Computed properties of BaSrRu4P4 (Cmmm)

BaSrRu4P4 was built from BaCu2P2 (I4/mmm) by replacing Cu by Ru, then replacing 50% of the Ba by Sr in an ordered pattern.

Method
Structure relaxed by r2SCAN in our DFT code. Relaxed separately: the hybrid HSE06 (our DFT code), PBEsol (our DFT code) and the hybrid HSE12+SOC (our DFT code).

Computing times, on virtual CPUs of a shared Intel Xeon server
Method | k-points | One run
r2SCAN (our DFT code) | 6×6×6 | 4 min on 1 CPU
PBEsol (our DFT code) | 6×6×6 | 2.1 min on 1 CPU
r2SCAN+SOC (our DFT code) | 6×6×6 | 4.5 min on 2 CPUs
MS-B86bl (VASP) | 6×6×6 | not given
HSE06 (our DFT code) | 6×6×6 | 2.7 min on 6 CPUs
HSE12+SOC (our DFT code) | 6×6×6 | 10 min on 16 CPUs
One run is the wall time to compute the 10-atom cell from scratch, at fixed geometry with those k-points, plus any analysis of its bands, orbitals and charges, which differs between methods.

The formation energy's elemental references include orthorhombic P. HSE06 tends to make a metal's bands too wide and its moments too large, so a GGA is often nearer to measurement. HSE12+SOC tends to make a metal's bands too wide and its moments too large, so a GGA is often nearer to measurement. HSE12 is a refit of the screened hybrid HSE06, with more exact exchange. The density of states is a broadened average over interpolated bands, and can be 20% or more from the value at the Fermi level itself.

Structure
The crystal is orthorhombic (Cmmm). Its primitive cell in POSCAR format:
BaSrRu4P4
1.0
-4.0338 4.0338 0
-4.0344 -4.0344 0
2.0172 2.0172 5.9167
P Ru Sr Ba
4 4 1 1
Direct
0 0.3454 0.6908
0.5 0.8454 0.6908
0.5 0.1546 0.3092
0 0.6546 0.3092
0.7506 0.5 0.5
0.2494 0 0.5
0.7506 0 0.5
0.2494 0.5 0.5
0 0 0
0.5 0.5 0

Properties
Property | r2SCAN | HSE06 | PBEsol | HSE12+SOC
Formation energy (eV/atom) | −1.056 | −1.094 | −0.967 | n/a
Volume per atom (Å³) | 19.26 | 18.97 | 18.59 | 18.90
Bulk modulus (GPa) | n/a | n/a | 98 | n/a
Density of states within 0.4 eV of E_F (states/eV per atom) | 0.33 | 0.24 | 0.35 | 0.22
Shear modulus (GPa) | n/a | n/a | 56 | n/a
Debye temperature from elasticity (K) | n/a | n/a | 361 | n/a

It has no band gap in r2SCAN. It has none in HSE06 or HSE12+SOC either.

Stability
At 0 K, r2SCAN finds no imaginary vibration at the zone centre. Its r2SCAN energy of mixing from BaRu2P2 and SrRu2P2 in the I4/mmm structure is +11 meV/atom.